Mg5BeS3Se3 (P3m1)

Mg5BeS3Se3 was modelled from Hg5ZnS3Se3 (P3m1; itself made from HgS by substitution) by replacing Zn by Be, then replacing Hg by Mg.

How was it computed?
The geometry is from r2SCAN (VASP, 450 eV cutoff) under symmetry constraints. Single-point runs followed with the hybrid HSE06 (VASP). Values from PBEsol (VASP) and the machine-learned potential PET-MAD-S 1.6 follow a separate relaxation.

Computing times, on virtual CPUs of a shared Intel Xeon server
Method | k-points | One run
r2SCAN (VASP) | 9×9×2 | not given
r2SCAN (GPAW) | 9×9×2 | 4 min on 6 CPUs
PBEsol (VASP) | 9×9×2 | not given
MS1 (VASP) | 9×9×2 | not given
SCAN (VASP) | 9×9×2 | not given
PBE0 (VASP) | 5×5×1 | not given
HSE06 (VASP) | 5×5×1 | not given
PET-MAD-S 1.6 | n/a | under 1 s on 1 CPU
One run is the wall time to compute the 12-atom cell from scratch, at fixed geometry with those k-points, plus any analysis of its bands, orbitals and charges, which differs between methods.

The formation energy's elemental references include the S8 molecule.

Where are the atoms?
Trigonal, P3m1 (No. 156), with a = 4.017 Å, c = 19.664 Å
S 1c (2/3, 1/3, 0.2920), 1c (2/3, 1/3, 0.9473), 1b (1/3, 2/3, 0.7846)
Be 1b (1/3, 2/3, 0.6787)
Se 1b (1/3, 2/3, 0.1182), 1c (2/3, 1/3, 0.6436), 1b (1/3, 2/3, 0.4628)
Mg 1c (2/3, 1/3, 0.1678), 1b (1/3, 2/3, 0.9878), 1c (2/3, 1/3, 0.5122), 1b (1/3, 2/3, 0.3323), 1c (2/3, 1/3, 0.8229)

Be has 1 S at 2.08 and 3 Se at 2.42 Å.

What does the calculation predict?
Property | r2SCAN | HSE06 | PBEsol | PET-MAD-S 1.6
Band gap (eV) | 3.50 | 3.86 | 2.70 | n/a
Formation energy (eV/atom) | −1.441 | n/a | −1.212 | −1.449
Volume per atom (Å³) | 22.90 | n/a | 22.79 | 23.03
Bulk modulus (GPa) | n/a | n/a | n/a | 55
Harmonic-mean electron mass (m_e) | 0.252 | n/a | 0.227 | n/a
Harmonic-mean hole mass (m_e) | 0.76 | n/a | 0.70 | n/a

In r2SCAN the gap is direct; the valence edge is mainly Se p.

What is known of its stability?
At 0 K, PET-MAD-S 1.6 finds no imaginary vibration in a supercell of 48 atoms.